Computed properties of Ta3VPt4Al4 (P-43m)

Ta3VPt4Al4 was derived from TaPtAl (F-43m) by replacing 25% of the Ta by V in an ordered pattern.

We optimised the atoms and lattice with plane-wave HSE06, keeping the symmetry. For comparison we relaxed it with r2SCAN, the machine-learned potential PET-OMat-S and the hybrid HISS.

Computing times, on virtual CPUs of a shared AMD EPYC server
Method | k-points | One run
HSE06 | 5×5×5 | 50 s on 4 CPUs
r2SCAN | 5×5×5 | 34 s on 1 CPU
HISS | 3×3×3 | 71 s on 1 CPU
PET-OMat-S | n/a | under 1 s on 1 CPU
One run is the wall time to compute the 12-atom cell from scratch, at fixed geometry with those k-points, plus any analysis of its bands, orbitals and charges, which differs between methods. Semilocal runs correct the energies, forces and stresses of HISS for a coarse k-mesh, and a single run's time leaves them out.

Spin-orbit coupling is left out of the properties listed below, though the crystal holds Pt. HISS is a doubly range-separated hybrid on PBE, with exact exchange only at middle range.

{"space_group": "P-43m (No. 215)", "abc_angstrom": [5.979, 5.979, 5.979], "angles": [90, 90, 90], "sites": [["Al", "1b", 0.5, 0.5, 0.5], ["Al", "3d", 0, 0, 0.5], ["V", "1a", 0, 0, 0], ["Ta", "3c", 0, 0.5, 0.5], ["Pt", "4e", 0.2466, 0.2466, 0.7534]]}

Property | Method and value
Band gap (eV) | HSE06 gives 0.92, r2SCAN gives 0.47, HISS gives 1.37
Formation energy (eV/atom) | HSE06 gives −0.783, r2SCAN gives −0.733, PET-OMat-S gives −0.650
Volume per atom (Å³) | HSE06 gives 17.81, r2SCAN gives 17.94, PET-OMat-S gives 18.23, HISS gives 17.67
Bulk modulus (GPa) | PET-OMat-S gives 172
Harmonic-mean electron mass (m_e) | r2SCAN gives 0.197, HISS gives 0.298
Harmonic-mean hole mass (m_e) | r2SCAN gives 0.24, HISS gives 0.30
Shear modulus (GPa) | PET-OMat-S gives 70
Debye temperature from elasticity (K) | PET-OMat-S gives 315

In HSE06 the gap is direct in this ordered cell.

At 0 K, HSE06 finds no imaginary vibration at the zone centre. Its HSE06 energy of mixing from TaPtAl and VPtAl in the F-43m structure is +13 meV/atom.